Relaxed structures: CaO2

Biaxial strain was applied to CaO2 in the (001) plane. Positive strain is tensile. The atoms and the rest of the lattice relaxed, so that the only stress is the imposed one.

CaO2 (C2/c), -1.5% biaxial strain in the (001) plane, relaxed in r2SCAN (VASP):
{"group": "C2/c", "cell": {"a": 6.995, "b": 3.514, "c": 6.745, "beta": 118.22}, "sites": [["Ca", "4e", 0, 0.1575, 0.25], ["O", "8f", 0.1645, 0.3442, 0.0198]]}

CaO2 (C2/c), -1.5% biaxial strain in the (001) plane, relaxed in PBEsol (VASP):
{"group": "C2/c", "cell": {"a": 6.92, "b": 3.499, "c": 6.696, "beta": 117.99}, "sites": [["Ca", "4e", 0, 0.1561, 0.25], ["O", "8f", 0.1646, 0.346, 0.0198]]}

CaO2 (C2/c), -1.5% biaxial strain in the (001) plane, relaxed in LDA (SIESTA):
{"group": "C2/c", "cell": {"a": 6.804, "b": 3.457, "c": 6.61, "beta": 117.65}, "sites": [["Ca", "4e", 0, 0.1557, 0.25], ["O", "8f", 0.1638, 0.3476, 0.0198]]}

CaO2 (C2/c), -3% biaxial strain in the (001) plane, relaxed in r2SCAN (VASP):
{"group": "C2/c", "cell": {"a": 6.889, "b": 3.461, "c": 6.788, "beta": 117.74}, "sites": [["Ca", "4e", 0, 0.1571, 0.25], ["O", "8f", 0.1632, 0.3445, 0.0199]]}

CaO2 (C2/c), -3% biaxial strain in the (001) plane, relaxed in PBEsol (VASP):
{"group": "C2/c", "cell": {"a": 6.815, "b": 3.446, "c": 6.739, "beta": 117.48}, "sites": [["Ca", "4e", 0, 0.1554, 0.25], ["O", "8f", 0.1632, 0.3464, 0.0199]]}

CaO2 (C2/c), -3% biaxial strain in the (001) plane, relaxed in LDA (SIESTA):
{"group": "C2/c", "cell": {"a": 6.7, "b": 3.404, "c": 6.656, "beta": 117.15}, "sites": [["Ca", "4e", 0, 0.1547, 0.25], ["O", "8f", 0.1624, 0.3482, 0.0198]]}

CaO2 (C2/c), -4.5% biaxial strain in the (001) plane, relaxed in r2SCAN (VASP):
{"group": "C2/c", "cell": {"a": 6.782, "b": 3.407, "c": 6.837, "beta": 117.36}, "sites": [["Ca", "4e", 0, 0.1573, 0.25], ["O", "8f", 0.162, 0.3445, 0.0202]]}

CaO2 (C2/c), -4.5% biaxial strain in the (001) plane, relaxed in PBEsol (VASP):
{"group": "C2/c", "cell": {"a": 6.71, "b": 3.393, "c": 6.786, "beta": 117.07}, "sites": [["Ca", "4e", 0, 0.1552, 0.25], ["O", "8f", 0.162, 0.3466, 0.0201]]}

CaO2 (C2/c), -4.5% biaxial strain in the (001) plane, relaxed in LDA (SIESTA):
{"group": "C2/c", "cell": {"a": 6.596, "b": 3.351, "c": 6.706, "beta": 116.74}, "sites": [["Ca", "4e", 0, 0.1543, 0.25], ["O", "8f", 0.1612, 0.3485, 0.02]]}

CaO2 (C2/c), -4.5% biaxial strain in the (001) plane, other dimensions held, relaxed in r2SCAN (VASP):
{"group": "C2/c", "cell": {"a": 6.782, "b": 3.407, "c": 6.638, "beta": 117.67}, "sites": [["Ca", "4e", 0, 0.1571, 0.25], ["O", "8f", 0.1632, 0.3449, 0.0217]]}

CaO2 (C2/c), -4.5% biaxial strain in the (001) plane, other dimensions held, relaxed in PBEsol (VASP):
{"group": "C2/c", "cell": {"a": 6.71, "b": 3.393, "c": 6.59, "beta": 117.47}, "sites": [["Ca", "4e", 0, 0.1553, 0.25], ["O", "8f", 0.1631, 0.3468, 0.0216]]}

CaO2 (C2/c), -4.5% biaxial strain in the (001) plane, other dimensions held, relaxed in LDA (SIESTA):
{"group": "C2/c", "cell": {"a": 6.597, "b": 3.351, "c": 6.502, "beta": 117.13}, "sites": [["Ca", "4e", 0, 0.1541, 0.25], ["O", "8f", 0.1624, 0.3489, 0.0215]]}
